Crystal record: Ti3W2VN6 (Amm2)

Ti3W2VN6 was built from Ti3Nb2VN6 (Amm2; itself made from NbN by substitution) by replacing Nb by W.

Method
VASP relaxed the cell in r2SCAN, with PBE PAW potentials (N, Ti_sv, V_sv, W_sv), a 520 eV cutoff, Gaussian smearing of 0.1 eV. A copy was also relaxed with PBE (GPAW) and the machine-learned potential PET-OMat-S.

Computing times, on virtual CPUs of a shared server
Method | k-points | One run
r2SCAN (VASP) | 10×6×10 | not given
r2SCAN (GPAW) | 10×6×10 | 41 min on 8 CPUs
PBE (GPAW) | 10×6×10 | 12 min on 8 CPUs
TPSS (VASP) | 10×6×10 | not given
PET-OMat-S | n/a | under 1 s on 1 CPU
One run is the wall time to compute the 12-atom cell from scratch, at fixed geometry with those k-points, plus any analysis of its bands, orbitals and charges, which differs between methods.

The density of states is a broadened average over interpolated bands, and can be 20% or more from the value at the Fermi level itself.

Structure
The crystal is orthorhombic (Amm2). Its primitive cell in POSCAR format:
Ti3W2VN6
1.0
-2.8706 0 0
0 -5.3552 0
1.4353 0 7.4589
N Ti V W
6 3 1 2
Direct
0.9997 0.2532 0.9993
0.9997 0.7468 0.9993
0.3332 0.2496 0.6664
0.3332 0.7504 0.6664
0.6669 0.2497 0.3338
0.6669 0.7503 0.3338
0.8846 0 0.7692
0.7775 0.5 0.5549
0.5601 0 0.1201
0.2234 0 0.4468
0.4432 0.5 0.8864
0.1118 0.5 0.2235

Stability
At 0 K, PET-OMat-S finds no imaginary vibration in a supercell of 48 atoms.

Properties
Property | r2SCAN | PBE | PET-OMat-S
Formation energy (eV/atom) | −1.250 | −1.040 | −1.101
Volume per atom (Å³) | 9.56 | 9.63 | 9.64
Bulk modulus (GPa) | n/a | n/a | 298
Density of states within 0.4 eV of E_F (states/eV per atom) | 0.38 | 0.42 | n/a

It has no band gap in r2SCAN, and the states at the Fermi level are mainly Ti d and V d.